Relaxed structures from a DFT study of Ga on Mg's site in MgF2 (P42/mnm)

They can include metastable forms and reference structures, such as a clean host or a free molecule. Learned potentials proposed many of the starting structures, and made any amorphous part.

A periodic cell (F52GaMg25, charge +1), relaxed in r2SCAN:
78
Lattice="9.2388 0 -3.0447 0 4.6194 -9.1341 4.6194 9.2388 0" pbc="T T T"
F 8.353 5.506 -10.723
Mg 6.895 6.965 -10.66
F 10.164 8.311 -10.665
F 10.16 12.947 -10.665
F 8.352 10.128 -10.648
Mg 11.525 11.526 -10.627
F 10.633 6.007 -9.155
Mg 4.635 4.615 -9.136
Mg 9.242 4.616 -9.082
F 1.357 5.974 -9.136
F 6.043 6.009 -9.149
F 3.205 7.822 -9.137
F 7.859 7.807 -9.15
Mg 4.61 9.241 -9.137
Mg 9.259 9.21 -9.128
F 10.641 10.629 -9.115
F 6.014 10.652 -9.136
F 7.834 12.462 -9.139
F 12.466 12.469 -9.149
F 5.511 12.969 -7.681
F 5.531 3.706 -7.607
F 3.702 5.529 -7.631
F 8.324 5.52 -7.6
Mg 2.342 6.947 -7.589
Mg 6.931 6.931 -7.608
F 5.53 8.332 -7.628
F 10.159 8.315 -7.603
F 8.346 10.126 -7.613
F 3.706 10.159 -7.623
F 12.956 10.159 -7.621
Mg 6.972 11.512 -7.621
Mg 11.55 11.55 -7.602
F 3.197 3.237 -6.109
F 7.853 3.194 -6.068
Mg 4.612 4.631 -6.096
Mg 9.235 4.612 -6.072
F 6.016 6.023 -6.092
F 10.636 6.01 -6.1
F 3.227 7.848 -6.077
F 7.848 7.834 -6.087
Mg 4.628 9.246 -6.106
Mg 9.251 9.227 -6.082
F 10.665 10.622 -6.069
F 6.009 10.665 -6.11
Mg 2.313 2.307 -4.576
Mg 6.89 2.346 -4.557
F 0.907 3.698 -4.555
F 5.516 3.733 -4.565
F 10.158 3.698 -4.555
F 3.704 5.543 -4.575
Mg 2.312 6.929 -4.567
Mg 6.932 6.927 -4.571
Mg 11.521 6.91 -4.589
F 5.54 8.338 -4.578
F 8.332 10.152 -4.571
F 8.35 0.889 -4.498
F 8.333 5.526 -4.55
F 10.16 8.328 -4.548
F 3.223 3.228 -3.063
Mg 4.604 4.648 -3.05
Mg 4.622 9.239 -3.095
F 1.398 1.388 -3.029
F 6.027 1.396 -3.039
F 7.849 3.205 -3.042
Mg 9.253 4.616 -3.041
F 10.658 6.035 -3.041
F 6.004 6.051 -3.029
F 3.231 7.849 -3.024
F 7.82 7.849 -3.029
F 12.506 7.884 -3.04
Mg 9.228 9.242 -3.042
Mg 2.338 2.332 -1.551
F 3.703 0.911 -1.513
F 5.512 3.729 -1.53
F 3.698 5.545 -1.512
Mg 6.969 6.891 -1.518
F 5.511 8.351 -1.456
Ga 0.001 0 -0.001

A periodic cell (F52GaMg25, charge -1), relaxed in r2SCAN:
78
Lattice="9.2388 0 -3.0447 0 4.6194 -9.1341 4.6194 9.2388 0" pbc="T T T"
Mg 6.885 6.961 -10.626
F 10.157 8.328 -10.627
F 8.341 10.121 -10.648
Mg 11.503 11.507 -10.623
F 10.13 12.941 -10.619
F 8.188 5.644 -10.267
Mg 9.241 4.623 -9.058
Mg 4.591 4.652 -9.131
F 10.664 6.048 -9.111
F 5.915 6.102 -9.091
F 1.643 6.189 -9.139
F 3.296 7.926 -9.135
F 7.777 7.922 -9.097
Mg 9.236 9.22 -9.122
Mg 4.648 9.305 -9.136
F 10.617 10.618 -9.108
F 6.048 10.669 -9.137
F 12.436 12.444 -9.108
F 7.845 12.467 -9.133
F 12.958 10.167 -7.674
F 5.525 3.732 -7.638
F 3.73 5.545 -7.57
Mg 6.923 6.941 -7.608
Mg 2.372 6.983 -7.586
F 10.148 8.327 -7.601
F 5.544 8.362 -7.611
F 8.336 10.141 -7.62
F 3.716 10.154 -7.592
Mg 6.974 11.541 -7.588
Mg 11.542 11.555 -7.608
F 8.331 5.56 -7.549
F 1.026 3.603 -7.255
F 3.32 3.172 -6.055
F 7.768 3.306 -6.118
Mg 4.646 4.618 -6.091
Mg 9.23 4.612 -6.073
F 6.031 6.023 -6.086
F 10.633 5.999 -6.108
F 7.848 7.846 -6.09
F 3.244 7.867 -6.067
Mg 4.649 9.256 -6.103
Mg 9.231 9.252 -6.09
F 6.107 10.567 -6.059
F 10.542 10.71 -6.129
F 12.818 10.26 -4.963
Mg 2.336 2.311 -4.569
Mg 6.896 2.333 -4.592
F 5.537 3.732 -4.56
F 10.161 3.709 -4.583
F 3.728 5.542 -4.579
F 8.336 5.509 -4.563
Mg 2.317 6.933 -4.567
Mg 6.956 6.928 -4.57
Mg 11.511 6.888 -4.592
F 5.55 8.309 -4.624
F 10.152 8.326 -4.606
F 0.922 3.7 -4.506
F 8.353 10.138 -4.542
F 1.443 1.42 -3.065
F 3.26 3.252 -3.072
Mg 4.638 4.653 -3.057
F 6.098 5.953 -3.082
F 3.214 7.815 -3.072
F 7.95 7.778 -3.082
Mg 4.639 9.239 -3.119
Ga 9.223 0.039 -3.044
F 6.031 1.406 -3.046
F 7.83 3.198 -3.041
Mg 9.23 4.565 -3.041
F 10.581 5.949 -3.042
F 12.27 7.662 -3.039
Mg 9.288 9.218 -3.048
F 5.66 8.222 -1.873
F 3.755 0.93 -1.564
Mg 2.382 2.362 -1.555
F 3.718 5.538 -1.552
F 5.535 3.754 -1.533
Mg 6.984 6.914 -1.549

A periodic cell (F52GaMg25, atomic moments summing to 0.9 μB), relaxed in r2SCAN:
78
Lattice="9.2388 0 -3.0447 0 4.6194 -9.1341 4.6194 9.2388 0" pbc="T T T"
Mg 6.9 6.947 -10.642
F 10.155 8.322 -10.645
F 8.334 10.124 -10.649
Mg 11.514 11.515 -10.633
F 10.138 12.937 -10.644
F 8.289 5.567 -10.515
Mg 4.61 4.623 -9.133
Mg 9.237 4.616 -9.075
F 5.989 6.036 -9.121
F 10.646 6.023 -9.126
F 1.476 6.083 -9.136
F 3.244 7.859 -9.135
F 7.82 7.853 -9.12
Mg 9.239 9.217 -9.125
Mg 4.624 9.259 -9.136
F 10.624 10.623 -9.116
F 6.021 10.654 -9.136
F 7.834 12.456 -9.135
F 12.446 12.451 -9.127
Ga 4.619 13.855 -9.133
F 5.522 3.71 -7.617
F 3.712 5.533 -7.603
F 8.321 5.531 -7.582
Mg 6.922 6.929 -7.606
Mg 2.341 6.954 -7.593
F 5.532 8.337 -7.618
F 10.15 8.319 -7.604
F 3.703 10.146 -7.608
F 8.333 10.132 -7.612
F 12.948 10.155 -7.639
Mg 6.957 11.527 -7.602
Mg 11.54 11.548 -7.609
F 0.953 3.671 -7.471
F 3.248 3.201 -6.08
F 7.814 3.237 -6.096
Mg 4.622 4.619 -6.09
Mg 9.231 4.608 -6.075
F 6.018 6.017 -6.088
F 10.629 6.003 -6.101
F 3.231 7.847 -6.076
F 7.842 7.834 -6.089
Mg 4.629 9.243 -6.102
Mg 9.238 9.232 -6.087
F 6.044 10.615 -6.083
F 10.612 10.649 -6.097
F 12.911 10.186 -4.709
Mg 2.321 2.303 -4.569
Mg 6.902 2.324 -4.576
F 5.526 3.719 -4.565
F 10.155 3.703 -4.569
F 3.711 5.533 -4.572
F 8.327 5.513 -4.559
Mg 2.311 6.926 -4.566
Mg 6.938 6.921 -4.571
Mg 11.517 6.896 -4.584
F 5.539 8.32 -4.595
F 10.147 8.318 -4.574
F 8.338 10.141 -4.559
F 0.912 3.696 -4.539
F 1.415 1.399 -3.051
F 3.236 3.228 -3.06
Mg 4.62 4.634 -3.051
F 6.039 5.999 -3.056
F 7.872 7.814 -3.056
Mg 4.624 9.235 -3.102
F 6.027 1.393 -3.043
F 7.836 3.199 -3.041
Mg 9.235 4.591 -3.04
F 10.614 5.991 -3.042
F 3.215 7.828 -3.049
F 12.381 7.761 -3.041
Mg 9.249 9.227 -3.044
F 5.576 8.29 -1.66
F 3.721 0.913 -1.533
Mg 2.345 2.334 -1.543
F 5.525 3.726 -1.528
F 3.703 5.528 -1.531
Mg 6.96 6.905 -1.535

A periodic cell (F52GaMg25, charge -1), relaxed in r2SCAN:
78
Lattice="9.2388 0 -3.0447 0 4.6194 -9.1341 4.6194 9.2388 0" pbc="T T T"
Mg 6.913 6.935 -10.637
F 10.172 8.356 -10.62
F 8.35 10.113 -10.644
Mg 11.497 11.522 -10.626
F 10.107 12.937 -10.612
F 8.249 5.604 -10.4
Mg 4.588 4.642 -9.127
Mg 9.223 4.636 -9.063
F 5.95 6.066 -9.103
F 10.654 6.052 -9.113
F 1.504 6.29 -9.14
F 3.302 7.906 -9.138
F 7.8 7.886 -9.105
Mg 9.244 9.215 -9.121
Mg 4.649 9.294 -9.143
F 10.621 10.622 -9.106
F 6.058 10.652 -9.137
F 7.841 12.452 -9.128
F 12.414 12.465 -9.106
Ga 4.787 13.707 -9.138
F 12.956 10.176 -7.671
F 5.518 3.726 -7.627
F 3.704 5.536 -7.583
F 8.319 5.556 -7.562
Mg 6.917 6.94 -7.608
Mg 2.351 6.984 -7.594
F 10.146 8.322 -7.601
F 5.537 8.35 -7.623
F 8.349 10.13 -7.619
F 3.722 10.173 -7.605
Mg 6.984 11.516 -7.579
Mg 11.537 11.558 -7.606
F 1.043 3.544 -7.137
F 7.789 3.275 -6.107
Mg 4.639 4.614 -6.086
Mg 9.226 4.621 -6.075
F 6.022 6.018 -6.093
F 10.63 6.009 -6.111
F 7.839 7.842 -6.093
F 3.238 7.866 -6.077
Mg 9.231 9.244 -6.082
Mg 4.642 9.254 -6.111
F 6.128 10.526 -6.051
F 10.582 10.674 -6.116
F 3.339 3.151 -6.048
F 12.877 10.22 -4.83
Mg 2.326 2.313 -4.571
Mg 6.92 2.307 -4.578
F 5.543 3.709 -4.568
F 10.173 3.742 -4.596
F 3.729 5.536 -4.572
F 8.333 5.513 -4.571
Mg 2.318 6.931 -4.568
Mg 6.943 6.928 -4.567
Mg 11.509 6.901 -4.592
F 5.527 8.3 -4.639
F 10.135 8.321 -4.604
F 0.916 3.71 -4.495
F 8.349 10.137 -4.537
F 1.427 1.426 -3.066
F 3.26 3.242 -3.067
Mg 4.649 4.63 -3.055
F 6.121 5.906 -3.09
F 3.193 7.837 -3.075
F 7.964 7.76 -3.087
Mg 4.619 9.252 -3.12
F 6.022 1.4 -3.039
F 7.838 3.2 -3.042
Mg 9.238 4.568 -3.046
F 10.598 5.953 -3.043
F 12.21 7.75 -3.039
Mg 9.275 9.218 -3.042
F 5.675 8.163 -1.993
Mg 2.358 2.365 -1.552
F 3.729 5.55 -1.551
Mg 6.995 6.891 -1.558
F 3.718 0.918 -1.542
F 5.542 3.73 -1.526

A periodic cell (F52GaMg25, charge -1), relaxed in r2SCAN:
78
Lattice="9.2388 0 -3.0447 0 4.6194 -9.1341 4.6194 9.2388 0" pbc="T T T"
Mg 6.927 6.906 -10.623
F 10.169 8.322 -10.614
F 8.353 10.086 -10.62
Mg 11.489 11.508 -10.61
F 10.096 12.914 -10.574
F 8.274 5.58 -10.41
Mg 4.587 4.633 -9.102
F 5.96 6.045 -9.089
F 10.645 6.061 -9.077
F 1.511 6.189 -9.122
F 3.282 7.874 -9.118
F 7.816 7.852 -9.086
Mg 9.256 9.184 -9.103
Mg 4.646 9.265 -9.128
F 6.063 10.635 -9.122
F 10.626 10.601 -9.09
F 7.854 12.431 -9.102
F 12.435 12.441 -9.097
Ga 4.809 13.593 -9.118
Mg 9.228 4.635 -9.043
F 12.948 10.149 -7.653
F 5.537 3.714 -7.61
F 3.712 5.515 -7.552
Mg 2.337 6.943 -7.578
Mg 6.918 6.923 -7.588
F 5.538 8.335 -7.609
F 10.166 8.313 -7.573
F 8.35 10.104 -7.609
F 3.728 10.167 -7.599
Mg 6.996 11.501 -7.558
Mg 11.544 11.543 -7.591
F 8.313 5.534 -7.54
F 1.135 3.602 -7.085
F 7.807 3.241 -6.089
Mg 4.655 4.591 -6.062
Mg 9.233 4.597 -6.055
F 6.023 6.007 -6.071
F 10.637 5.993 -6.088
F 3.241 7.848 -6.069
F 7.84 7.829 -6.08
Mg 4.642 9.24 -6.097
Mg 9.229 9.235 -6.067
F 10.592 10.657 -6.094
F 3.386 3.105 -6.023
F 6.119 10.527 -6.042
F 12.905 10.191 -4.778
Mg 2.336 2.31 -4.556
Mg 6.938 2.278 -4.555
F 10.168 3.71 -4.565
F 3.731 5.508 -4.553
F 8.323 5.482 -4.555
Mg 6.948 6.916 -4.551
Mg 11.501 6.886 -4.568
F 5.531 8.29 -4.626
F 10.131 8.305 -4.608
F 0.93 3.71 -4.478
F 5.567 3.702 -4.535
Mg 2.336 6.92 -4.544
F 8.342 10.111 -4.513
F 1.409 1.448 -3.072
F 6.095 5.931 -3.054
F 8.01 7.705 -3.083
Mg 4.63 9.254 -3.102
F 6.024 1.38 -3.021
F 3.265 3.226 -3.036
F 7.837 3.184 -3.02
Mg 9.231 4.55 -3.028
Mg 4.653 4.612 -3.026
F 10.6 5.921 -3.024
F 3.232 7.807 -3.04
F 12.123 7.793 -3.019
Mg 9.289 9.191 -3.026
F 5.814 8.272 -1.995
F 3.722 0.894 -1.53
Mg 2.342 2.322 -1.533
F 5.55 3.711 -1.502
F 3.731 5.541 -1.518
Mg 7.016 6.883 -1.54

A periodic cell (F128GaMg63, charge +1), relaxed in r2SCAN:
192
Lattice="-9.2388 -9.2388 0 9.2388 -9.2388 0 0 -9.2388 12.1788" pbc="T T T"
F -1.391 -15.28 0.001
Mg 0.001 -13.852 0.001
F -3.222 -12.462 0.001
F 1.406 -12.469 0
F 6.039 -12.437 0
F -6.039 -10.631 0.001
F -1.401 -10.642 0.001
F 3.229 -10.644 0.001
Mg -4.61 -9.24 0.001
Mg 0 -9.239 0.001
Mg 4.61 -9.238 0.001
F -7.89 -7.891 0.001
F -3.229 -7.834 0.001
F 1.401 -7.836 0.001
F 6.039 -7.846 0
F -6.039 -6.041 0.001
F -1.405 -6.009 0.001
F 3.222 -6.016 0.001
Mg -4.619 -4.619 0.001
Mg 0 -4.626 0.001
Mg 4.619 -4.619 0.001
F 1.391 -3.198 0.001
F -1.349 -1.348 0.001
Ga 0 0 0
F -0.883 -17.596 1.45
F -8.356 -10.121 1.45
Mg -2.339 -16.139 1.523
F -3.713 -14.765 1.519
F 0.908 -14.792 1.513
F -5.526 -12.952 1.519
F -0.915 -12.963 1.522
F 3.715 -12.955 1.522
Mg -6.9 -11.577 1.523
Mg -2.309 -11.55 1.522
Mg 2.311 -11.55 1.522
F -3.722 -10.155 1.523
F 0.913 -10.152 1.517
F 5.552 -10.145 1.513
F -5.552 -8.333 1.513
F -0.913 -8.326 1.518
F 3.722 -8.323 1.523
Mg -2.31 -6.927 1.522
Mg 2.31 -6.927 1.523
F -3.715 -5.524 1.521
F 0.915 -5.515 1.522
F -0.908 -3.686 1.513
Mg 2.334 -16.146 1.552
Mg 6.905 -11.571 1.552
F -3.189 -17.093 3.03
F 1.388 -17.091 3.027
F -1.383 -15.29 3.031
Mg 0.002 -13.862 3.046
F -3.222 -12.462 3.04
F 1.404 -12.468 3.038
F -7.855 -12.427 3.03
F -6.049 -10.623 3.03
F -1.4 -10.641 3.039
F 3.229 -10.642 3.038
F 7.851 -10.626 3.027
Mg -4.621 -9.238 3.047
Mg 0 -9.239 3.035
Mg 4.622 -9.239 3.046
F -3.229 -7.835 3.038
F 1.4 -7.838 3.039
F -1.403 -6.009 3.038
F 3.223 -6.016 3.04
Mg -0.001 -4.615 3.046
Mg 0 -18.478 3.103
F 3.219 -15.26 3.062
Mg -4.619 -13.859 3.05
Mg 4.619 -13.859 3.056
F 6.02 -12.457 3.061
F 0.91 -19.387 4.577
F -0.909 -17.568 4.577
F 3.699 -17.573 4.564
Mg -2.312 -16.167 4.578
Mg 2.308 -16.171 4.584
F -3.706 -14.772 4.56
F 0.906 -14.78 4.564
F 5.529 -14.768 4.571
F -0.913 -12.956 4.563
F -5.532 -12.945 4.56
F 3.71 -12.949 4.571
F 8.334 -12.936 4.564
Mg -6.927 -11.551 4.578
Mg -2.31 -11.55 4.561
Mg 2.311 -11.55 4.562
Mg 6.93 -11.546 4.584
F -3.715 -10.152 4.563
F 0.912 -10.151 4.554
F 5.54 -10.144 4.564
F -0.912 -8.327 4.554
F 3.717 -8.325 4.563
Mg -2.311 -6.928 4.562
Mg 2.31 -6.928 4.561
F 0.913 -5.521 4.563
F 1.399 -21.697 6.094
F -1.397 -19.875 6.096
F 3.22 -19.877 6.094
Mg 0 -18.478 6.118
F -3.219 -17.079 6.095
F 1.397 -17.081 6.096
F -6.019 -15.258 6.084
F -1.399 -15.259 6.094
F 3.219 -15.258 6.097
Mg -4.619 -13.858 6.086
Mg 0 -13.858 6.09
Mg 4.619 -13.858 6.095
F -3.219 -12.458 6.083
F 1.399 -12.458 6.086
F 6.019 -12.458 6.097
F -1.397 -10.636 6.084
F 3.219 -10.638 6.086
Mg -4.619 -9.239 6.09
Mg 0 -9.239 6.063
Mg 4.619 -9.239 6.09
F -3.22 -7.84 6.087
F 1.397 -7.842 6.084
F -1.399 -6.019 6.086
Mg 0 -4.619 6.09
F -0.913 -22.195 7.618
Mg -2.31 -20.789 7.619
Mg 2.311 -20.789 7.619
F -3.717 -19.392 7.617
F 0.912 -19.39 7.627
F -5.54 -17.573 7.617
F -0.912 -17.566 7.627
F 3.716 -17.564 7.617
Mg -6.93 -16.17 7.596
Mg -2.311 -16.166 7.619
Mg 2.31 -16.166 7.62
Mg 6.927 -16.166 7.603
F -8.334 -14.78 7.617
F -3.71 -14.767 7.609
F 0.913 -14.761 7.618
F 5.532 -14.772 7.621
F -5.529 -12.949 7.609
F -0.906 -12.937 7.617
F 3.706 -12.945 7.62
Mg 2.312 -11.55 7.603
Mg -2.308 -11.546 7.596
F -3.699 -10.144 7.617
F 0.909 -10.149 7.603
F -0.91 -8.329 7.604
Mg 0.001 -23.101 9.134
F -3.223 -21.7 9.14
F 1.403 -21.708 9.142
F -1.4 -19.879 9.141
F 3.229 -19.881 9.143
Mg -4.621 -18.477 9.134
Mg 0 -18.477 9.146
Mg 4.621 -18.478 9.134
F -3.229 -17.074 9.142
F 1.4 -17.076 9.141
F -6.02 -15.259 9.119
F 3.223 -15.254 9.141
F -1.403 -15.248 9.143
Mg -4.619 -13.858 9.124
Mg -0.002 -13.855 9.134
Mg 4.619 -13.858 9.13
F -3.219 -12.456 9.119
F 1.384 -12.427 9.15
Mg 0 -9.239 9.077
F -7.85 -17.091 9.153
F 6.049 -17.093 9.15
F 7.855 -15.29 9.15
F -1.388 -10.626 9.153
F 3.189 -10.623 9.15
Mg -6.905 -16.146 10.628
Mg -2.333 -11.571 10.628
F 0.908 -24.031 10.667
F -0.915 -22.202 10.659
F 3.715 -22.193 10.659
Mg -2.31 -20.789 10.658
Mg 2.311 -20.789 10.658
F -3.721 -19.393 10.658
F 0.913 -19.39 10.663
F 5.552 -19.384 10.668
F -5.551 -17.572 10.668
F -0.913 -17.564 10.663
F 3.722 -17.562 10.658
F 8.355 -17.595 10.73
Mg -2.311 -16.167 10.659
Mg 2.31 -16.166 10.658
Mg 6.899 -16.139 10.657
F -3.715 -14.762 10.659
F 0.915 -14.754 10.658
F 5.526 -14.764 10.661
F 3.713 -12.952 10.662
F -0.908 -12.925 10.667
Mg 2.339 -11.578 10.658
F 0.883 -10.121 10.73

A periodic cell (F128GaMg63, charge -1), relaxed in r2SCAN:
192
Lattice="-9.2388 -9.2388 0 9.2388 -9.2388 0 0 -9.2388 12.1788" pbc="T T T"
Ga -0.027 -18.443 -0.001
F -1.408 -15.26 0
F 3.277 -15.197 0.001
Mg -4.623 -13.853 0
F -3.218 -12.455 0
F 1.403 -12.464 0
F 5.965 -12.51 -0.001
F 7.668 -10.809 0.002
F -6.006 -10.64 0
F -1.39 -10.639 0
F 3.216 -10.647 0
Mg 4.629 -9.253 0
Mg -4.627 -9.222 0
Mg 0.001 -9.238 0
F -3.212 -7.829 0
F 1.393 -7.837 0
F 6.004 -7.831 0
F -1.4 -6.014 0
F 3.219 -6.019 0.001
Mg -4.617 -4.617 0
Mg -0.008 -4.596 0.002
F 1.409 -3.218 -0.001
Mg -2.348 -16.138 1.547
F -3.726 -14.748 1.52
F 0.92 -14.748 1.545
F -5.516 -12.959 1.523
F -0.905 -12.942 1.511
F 3.707 -12.945 1.539
Mg -6.899 -11.569 1.545
Mg 2.308 -11.553 1.523
Mg -2.306 -11.549 1.517
F 0.91 -10.15 1.516
F 5.494 -10.161 1.549
F -3.69 -10.141 1.513
F -0.907 -8.326 1.516
F 3.691 -8.336 1.514
Mg -2.305 -6.923 1.524
Mg 2.308 -6.926 1.518
F -3.703 -5.53 1.538
F 0.908 -5.535 1.515
Mg 2.354 -16.135 1.554
Mg 6.892 -11.581 1.555
F -5.484 -8.312 1.553
F -0.921 -3.736 1.551
F -1.048 -17.457 1.913
F -8.22 -10.257 1.875
Mg -0.007 -13.85 3.05
F -3.217 -12.452 3.044
F 1.398 -12.455 3.048
F -1.396 -10.638 3.037
F 3.207 -10.637 3.049
Mg 0.002 -9.238 3.03
F -3.204 -7.839 3.05
F 1.398 -7.838 3.037
F -1.394 -6.024 3.05
F 3.218 -6.02 3.044
Mg 0 -18.48 3.125
F 1.422 -17.057 3.081
F -3.333 -17.004 3.087
F -1.47 -15.157 3.085
F 3.237 -15.241 3.08
Mg -4.62 -13.855 3.06
Mg 4.621 -13.859 3.051
F -7.774 -12.55 3.085
F 6.004 -12.475 3.079
F -5.921 -10.698 3.086
F 7.819 -10.665 3.086
Mg -4.598 -9.245 3.052
Mg 4.601 -9.232 3.051
Mg 0.008 -4.626 3.053
F 0.911 -10.152 4.542
F -0.908 -8.325 4.543
F 3.717 -17.57 4.572
Mg -2.317 -16.163 4.567
Mg 2.309 -16.171 4.581
F -3.718 -14.755 4.589
F 0.906 -14.765 4.572
F 5.533 -14.77 4.569
F -5.52 -12.954 4.589
F 8.333 -12.951 4.576
F -0.896 -12.924 4.577
F 3.71 -12.947 4.568
Mg -6.923 -11.552 4.569
Mg 2.309 -11.551 4.568
Mg -2.307 -11.548 4.563
Mg 6.929 -11.548 4.583
F -3.682 -10.136 4.58
F 5.524 -10.144 4.572
F 3.682 -8.342 4.58
Mg -2.306 -6.927 4.569
Mg 2.309 -6.928 4.562
F 0.9 -5.551 4.579
F 0.919 -19.396 4.651
F -0.921 -17.561 4.654
Mg 0.003 -9.238 6.05
F -1.4 -19.878 6.108
Mg -4.618 -18.477 6.089
Mg 0 -18.478 6.129
F -3.23 -17.068 6.097
F 1.4 -17.078 6.106
F 6.01 -17.07 6.082
F -6.019 -15.256 6.084
F 3.219 -15.258 6.093
F -1.407 -15.245 6.095
F 7.832 -15.246 6.083
Mg -9.238 -13.858 6.091
Mg -4.618 -13.856 6.098
Mg 0.001 -13.857 6.089
Mg 4.62 -13.859 6.081
F -7.83 -12.47 6.098
F -3.219 -12.456 6.085
F 1.41 -12.47 6.083
F 6.02 -12.459 6.095
F -6.009 -10.646 6.097
F -1.398 -10.637 6.072
F 3.232 -10.647 6.082
Mg -4.619 -9.238 6.09
F 1.403 -7.838 6.072
F 0.924 -10.155 7.528
F -0.916 -8.32 7.524
F -0.896 -22.164 7.602
Mg -2.307 -20.788 7.617
Mg 2.308 -20.789 7.611
F -3.681 -19.375 7.599
F 0.91 -19.39 7.637
F -5.52 -17.57 7.606
F -0.909 -17.564 7.637
F 3.681 -17.582 7.598
Mg -6.927 -16.17 7.597
Mg -2.306 -16.164 7.609
Mg 2.308 -16.167 7.615
Mg 6.925 -16.164 7.611
F -8.332 -14.767 7.606
F -3.707 -14.768 7.611
F 0.899 -14.79 7.6
F 5.521 -14.758 7.589
F -0.905 -12.952 7.605
F 3.719 -12.957 7.591
F -5.53 -12.945 7.61
Mg 2.319 -11.552 7.61
Mg -2.308 -11.545 7.597
F -3.715 -10.144 7.608
Mg -0.006 -23.09 9.128
F -3.217 -21.694 9.135
F 1.397 -21.693 9.131
F -1.396 -19.877 9.142
F 3.207 -19.876 9.131
Mg -4.598 -18.484 9.127
Mg 0.001 -18.477 9.149
Mg 4.601 -18.469 9.128
F -7.813 -17.056 9.097
F -3.203 -17.078 9.129
F 1.398 -17.077 9.142
F 5.907 -17.005 9.09
F -1.395 -15.262 9.13
F 3.218 -15.261 9.134
F -6.002 -15.239 9.098
F 7.769 -15.156 9.093
Mg -4.618 -13.855 9.128
Mg 0.01 -13.866 9.128
Mg 4.62 -13.858 9.119
F -3.235 -12.472 9.1
F 1.465 -12.549 9.094
F -1.416 -10.665 9.095
F 3.321 -10.701 9.096
Mg 0.004 -9.24 9.053
F 8.194 -17.454 10.262
F 1.026 -10.253 10.304
F 0.922 -23.987 10.631
F 3.706 -22.184 10.641
F 5.496 -19.398 10.629
F -5.482 -17.55 10.627
Mg -6.882 -16.135 10.624
Mg 6.891 -16.139 10.631
F -3.704 -14.768 10.641
F -0.92 -12.975 10.631
Mg -2.345 -11.581 10.625
Mg 2.341 -11.569 10.634
F -0.905 -22.18 10.665
Mg -2.306 -20.789 10.661
Mg 2.307 -20.793 10.655
F -3.69 -19.38 10.665
F 0.91 -19.389 10.663
F -0.907 -17.565 10.663
F 3.691 -17.575 10.667
Mg -2.306 -16.162 10.655
Mg 2.308 -16.165 10.662
F 0.908 -14.773 10.667
F 5.512 -14.749 10.66
F 3.723 -12.96 10.656
Mg 0.01 -23.12 12.177
F -7.627 -16.934 12.177
